Relaxed structures: Sr3SiO5

In Sr3SiO5, one Sr atom in 12 (10-fold site) was replaced by La or Pb. All runs used one cell of 36 atoms, in which the atoms and the lattice relaxed.

Sr3SiO5 (I4/mcm), relaxed in r2SCAN:
{"group": "I4/mcm", "cell": {"a": 6.867, "c": 10.815}, "sites": [["O", "4c", 0, 0, 0], ["O", "16l", 0.1331, 0.3669, 0.3421], ["Si", "4b", 0, 0.5, 0.25], ["Sr", "4a", 0, 0, 0.25], ["Sr", "8h", 0.1817, 0.3183, 0]]}

Sr3SiO5 (I4/mcm), relaxed in PBEsol:
{"group": "I4/mcm", "cell": {"a": 6.818, "c": 10.783}, "sites": [["O", "4c", 0, 0, 0], ["O", "16l", 0.1345, 0.3655, 0.3429], ["Si", "4b", 0, 0.5, 0.25], ["Sr", "4a", 0, 0, 0.25], ["Sr", "8h", 0.1813, 0.3187, 0]]}

La substituting for Sr (10-fold site) in Sr3SiO5 (I4/mcm), 1 in 12, spin-polarized, relaxed in r2SCAN:
{"group": "P422", "cell": {"a": 6.854, "c": 10.855}, "sites": [["La", "1b", 0, 0, 0.5], ["O", "2g", 0, 0, 0.2635], ["O", "2h", 0.5, 0.5, 0.2504], ["O", "8p", 0.132, 0.3646, 0.0917], ["O", "8p", 0.1329, 0.365, 0.4089], ["Si", "2e", 0, 0.5, 0], ["Si", "2f", 0, 0.5, 0.5], ["Sr", "1a", 0, 0, 0], ["Sr", "1c", 0.5, 0.5, 0], ["Sr", "1d", 0.5, 0.5, 0.5], ["Sr", "8p", 0.1817, 0.3212, 0.7503]]}

La substituting for Sr (10-fold site) in Sr3SiO5 (I4/mcm), 1 in 12, spin-polarized, relaxed in PBEsol:
{"group": "P422", "cell": {"a": 6.796, "c": 10.828}, "sites": [["La", "1b", 0, 0, 0.5], ["O", "2g", 0, 0, 0.2672], ["O", "2h", 0.5, 0.5, 0.251], ["O", "8p", 0.1333, 0.3626, 0.0926], ["O", "8p", 0.1341, 0.3626, 0.4084], ["Si", "2e", 0, 0.5, 0], ["Si", "2f", 0, 0.5, 0.5], ["Sr", "1a", 0, 0, 0], ["Sr", "1c", 0.5, 0.5, 0], ["Sr", "1d", 0.5, 0.5, 0.5], ["Sr", "8p", 0.1812, 0.322, 0.7501]]}

Pb substituting for Sr (10-fold site) in Sr3SiO5 (I4/mcm), 1 in 12, relaxed in r2SCAN:
{"group": "P422", "cell": {"a": 6.894, "c": 10.778}, "sites": [["O", "2g", 0, 0, 0.2486], ["O", "2h", 0.5, 0.5, 0.2491], ["O", "8p", 0.1325, 0.367, 0.0923], ["O", "8p", 0.1348, 0.3704, 0.4072], ["Pb", "1b", 0, 0, 0.5], ["Si", "2e", 0, 0.5, 0], ["Si", "2f", 0, 0.5, 0.5], ["Sr", "1a", 0, 0, 0], ["Sr", "1c", 0.5, 0.5, 0], ["Sr", "1d", 0.5, 0.5, 0.5], ["Sr", "8p", 0.1822, 0.3182, 0.7496]]}

Pb substituting for Sr (10-fold site) in Sr3SiO5 (I4/mcm), 1 in 12, relaxed in PBEsol:
{"group": "P422", "cell": {"a": 6.843, "c": 10.748}, "sites": [["O", "2g", 0, 0, 0.2482], ["O", "2h", 0.5, 0.5, 0.2489], ["O", "8p", 0.1339, 0.3656, 0.0931], ["O", "8p", 0.1365, 0.3694, 0.4062], ["Pb", "1b", 0, 0, 0.5], ["Si", "2e", 0, 0.5, 0], ["Si", "2f", 0, 0.5, 0.5], ["Sr", "1a", 0, 0, 0], ["Sr", "1c", 0.5, 0.5, 0], ["Sr", "1d", 0.5, 0.5, 0.5], ["Sr", "8p", 0.1819, 0.3186, 0.7497]]}
